AgSbSSe (Amm2)

AgSbSSe was derived from CuBiSSe (Amm2; itself made from SnS by substitution) by replacing Bi by Sb, then replacing Cu by Ag.

PBEsol: plane-wave DFT (VASP), gave the structure
PET-MAD-S 1.6: machine-learned potential, relaxed for itself

Computing times, on virtual CPUs of a shared server
Method | k-points | One run
PBEsol (VASP) | 11×11×11 | 2.2 min on 1 CPU
PET-MAD-S 1.6 | n/a | under 1 s on 1 CPU
One run is the wall time to compute the 4-atom cell from scratch, at fixed geometry with those k-points, plus any analysis of its bands, orbitals and charges, which differs between methods.

A machine-learned potential finds that this structure, once disturbed, distorts and gains at least 85 meV per atom. The density of states is a broadened average over interpolated bands, and can be 20% or more from the value at the Fermi level itself. The orbitals' densities at the program's own Fermi level add up to more than the PBEsol density of states. Two such values in three are over 10% too low, and some by half. The formation energy's elemental references include the S8 molecule.

{"space_group": "Amm2 (No. 38)", "abc_angstrom": [3.963, 3.652, 12.191], "angles": [90, 90, 90], "sites": [["S", "2b", 0.5, 0, 0.6522], ["Ag", "2b", 0.5, 0, 0.8542], ["Se", "2a", 0, 0, 0.4088], ["Sb", "2a", 0, 0, 0.0847]]}

At 0 K, PET-MAD-S 1.6 finds it unstable, with imaginary vibration at the zone centre (down to 139i cm⁻¹).

Formation energy (eV/atom): PBEsol gives −0.094, PET-MAD-S 1.6 gives −0.116
Volume per atom (Å³): PBEsol gives 22.05, PET-MAD-S 1.6 gives 23.15
Density of states at E_F (states/eV per atom): PBEsol gives 0.12

It has no band gap in PBEsol.